Relaxed structures: MnPS3

In MnPS3, one Mn atom in 6 was replaced by Mg or V. All runs used one cell of 30 atoms, in which the atoms and the lattice relaxed.

Mg substituting for Mn in MnPS3 (C2/m), 1 in 6, spin-polarized, relaxed in rev-vdW-DF2 (VASP):
{"group": "C2", "cell": {"a": 12.995, "b": 10.418, "c": 10.231, "beta": 119.59}, "sites": [["Mg", "2b", 0, 0.6661, 0.5], ["Mn", "2b", 0, 0.008, 0.5], ["Mn", "4c", 0.1666, 0.1655, 0.8332], ["Mn", "4c", 0.1701, 0.4977, 0.8405], ["P", "4c", 0.0766, 0.3349, 0.4809], ["P", "4c", 0.0899, 0.8321, 0.8521], ["P", "4c", 0.2421, 0.8328, 0.8119], ["S", "4c", 0.0007, 0.9977, 0.7531], ["S", "4c", 0.001, 0.3333, 0.2516], ["S", "4c", 0.0011, 0.6664, 0.7559], ["S", "4c", 0.1657, 0.8319, 0.0815], ["S", "4c", 0.1667, 0.17, 0.5817], ["S", "4c", 0.167, 0.1689, 0.086], ["S", "4c", 0.1672, 0.8368, 0.5834], ["S", "4c", 0.1678, 0.4978, 0.0877], ["S", "4c", 0.1686, 0.4972, 0.5846]]}

V substituting for Mn in MnPS3 (C2/m), 1 in 6, spin-polarized, relaxed in rev-vdW-DF2 (VASP):
{"group": "C2", "cell": {"a": 12.936, "b": 10.335, "c": 10.189, "beta": 119.92}, "sites": [["Mn", "2b", 0, 0.9922, 0.5], ["Mn", "4c", 0.162, 0.5057, 0.8236], ["Mn", "4c", 0.1673, 0.1654, 0.8332], ["P", "4c", 0.0759, 0.3331, 0.4792], ["P", "4c", 0.0897, 0.8345, 0.852], ["P", "4c", 0.2439, 0.8324, 0.8152], ["S", "4c", 0.0008, 0.3335, 0.751], ["S", "4c", 0.0008, 0, 0.25], ["S", "4c", 0.0024, 0.6684, 0.2564], ["S", "4c", 0.1635, 0.5039, 0.5778], ["S", "4c", 0.1642, 0.8323, 0.0814], ["S", "4c", 0.1643, 0.8279, 0.5817], ["S", "4c", 0.1657, 0.4981, 0.0864], ["S", "4c", 0.1663, 0.1663, 0.0839], ["S", "4c", 0.1684, 0.1694, 0.5818], ["V", "2b", 0, 0.6661, 0.5]]}
